Computed properties of Mg3CdPt6Si2 (R3m)

This crystal was derived from Mg2Ni3Si (R-3m) by replacing Ni by Pt, then replacing 25% of the Mg by Cd in an ordered pattern.

We optimised the atoms and lattice with plane-wave r2SCAN in VASP, keeping the symmetry. For comparison we relaxed it with the machine-learned potential SevenNet-0.

Computing times, on virtual CPUs of a shared Intel Xeon server
Method | k-points | One run
r2SCAN (VASP) | 7×7×7 | 2.3 min on 4 CPUs
SevenNet-0 | n/a | under 1 s on 1 CPU
One run is the wall time to compute the 12-atom cell from scratch, at fixed geometry with those k-points, plus any analysis of its bands, orbitals and charges, which differs between methods.

The density of states is a broadened average over interpolated bands, and can be 20% or more from the value at the Fermi level itself. The k-mesh alone can make changes of about 3% in the density of states, so its trend here is hardly resolved. A review of the runs doubts the density of states, as the average over energy may be far from the value at the Fermi level itself, and can even change the other way.

The crystal is trigonal (R3m). Its primitive cell in POSCAR format:
Mg3CdPt6Si2
1.0
0 -2.7272 -4.7237
0 2.7272 -4.7237
7.5339 -2.7272 1.5746
Cd Mg Si Pt
1 3 2 6
Direct
0.8109 0.3783 0.5674
0.313 0.374 0.0611
0.6869 0.6262 0.9393
0.1863 0.6273 0.441
0.0002 0.9996 0.9993
0.5006 0.9988 0.4982
0.252 0.9974 0.2467
0.7486 0.0013 0.7512
0.7506 0.4987 0.2467
0.2501 0.4998 0.7512
0.7506 0.9974 0.2467
0.2501 0.0013 0.7512

Property | r2SCAN | SevenNet-0
Formation energy (eV/atom) | −0.789 | −0.757
Volume per atom (Å³) | 16.18 | 16.49
Bulk modulus (GPa) | n/a | 142
Density of states within 0.4 eV of E_F (states/eV per atom) | 0.25 | n/a

It has no band gap in r2SCAN, and the states at the Fermi level are mainly Pt d.

At 0 K, SevenNet-0 finds a vibration that is very soft or unstable. Its r2SCAN energy of mixing from Mg2Pt3Si and Cd2Pt3Si in the R-3m structure is −4 meV/atom.